Relaxed structures: CrPt5P

In CrPt5P, the spins of the Cr atoms were started parallel, alternating in sign from one plane of Cr to the next, or absent. Indices refer to the conventional cell of the ordered crystal (P4/mmm). The atoms, the lattice and the sizes of the moments relaxed in each state.

CrPt5P (P4/mmm), spins ferromagnetic, relaxed in PBEsol (GPAW):
{"group": "P4/mmm", "cell": {"a": 3.894, "c": 6.841}, "sites": [["Cr", "1a", 0, 0, 0], ["P", "1d", 0.5, 0.5, 0.5], ["Pt", "1c", 0.5, 0.5, 0], ["Pt", "4i", 0, 0.5, 0.2884]]}

CrPt5P (P4/mmm), spins ferromagnetic, relaxed in r2SCAN (VASP):
{"group": "P4/mmm", "cell": {"a": 3.905, "c": 6.937}, "sites": [["Cr", "1a", 0, 0, 0], ["P", "1d", 0.5, 0.5, 0.5], ["Pt", "1c", 0.5, 0.5, 0], ["Pt", "4i", 0, 0.5, 0.291]]}

CrPt5P (P4/mmm), spins alternating (001) planes, relaxed in PBEsol (GPAW):
{"group": "P4/mmm", "cell": {"a": 3.894, "c": 6.844}, "sites": [["Cr", "1a", 0, 0, 0], ["P", "1d", 0.5, 0.5, 0.5], ["Pt", "1c", 0.5, 0.5, 0], ["Pt", "4i", 0, 0.5, 0.2885]]}

CrPt5P (P4/mmm), spins alternating (001) planes, relaxed in r2SCAN (VASP):
{"group": "P4/mmm", "cell": {"a": 3.909, "c": 6.928}, "sites": [["Cr", "1a", 0, 0, 0], ["P", "1d", 0.5, 0.5, 0.5], ["Pt", "1c", 0.5, 0.5, 0], ["Pt", "4i", 0, 0.5, 0.2908]]}

CrPt5P (started in P4/mmm), spins alternating (100) planes, relaxed in PBEsol (GPAW):
{"group": "Pmmm", "cell": {"a": 3.901, "b": 3.902, "c": 6.819}, "sites": [["Cr", "1a", 0, 0, 0], ["P", "1h", 0.5, 0.5, 0.5], ["Pt", "1f", 0.5, 0.5, 0], ["Pt", "2r", 0, 0.5, 0.2883], ["Pt", "2s", 0.5, 0, 0.2871]]}

CrPt5P (P4/mmm), spins alternating (110) planes, relaxed in PBEsol (GPAW):
{"group": "P4/mmm", "cell": {"a": 3.893, "c": 6.855}, "sites": [["Cr", "1a", 0, 0, 0], ["P", "1d", 0.5, 0.5, 0.5], ["Pt", "1c", 0.5, 0.5, 0], ["Pt", "4i", 0, 0.5, 0.2881]]}

CrPt5P (P4/mmm), spins alternating (110) planes, relaxed in r2SCAN (VASP):
{"group": "P4/mmm", "cell": {"a": 3.907, "c": 6.943}, "sites": [["Cr", "1a", 0, 0, 0], ["P", "1d", 0.5, 0.5, 0.5], ["Pt", "1c", 0.5, 0.5, 0], ["Pt", "4i", 0, 0.5, 0.2907]]}

CrPt5P (P4/mmm), no spin, relaxed in PBEsol (GPAW):
{"group": "P4/mmm", "cell": {"a": 3.87, "c": 6.843}, "sites": [["Cr", "1a", 0, 0, 0], ["P", "1d", 0.5, 0.5, 0.5], ["Pt", "1c", 0.5, 0.5, 0], ["Pt", "4i", 0, 0.5, 0.2839]]}

CrPt5P (P4/mmm), no spin, relaxed in r2SCAN (VASP):
{"group": "P4/mmm", "cell": {"a": 3.883, "c": 6.89}, "sites": [["Cr", "1a", 0, 0, 0], ["P", "1d", 0.5, 0.5, 0.5], ["Pt", "1c", 0.5, 0.5, 0], ["Pt", "4i", 0, 0.5, 0.2862]]}
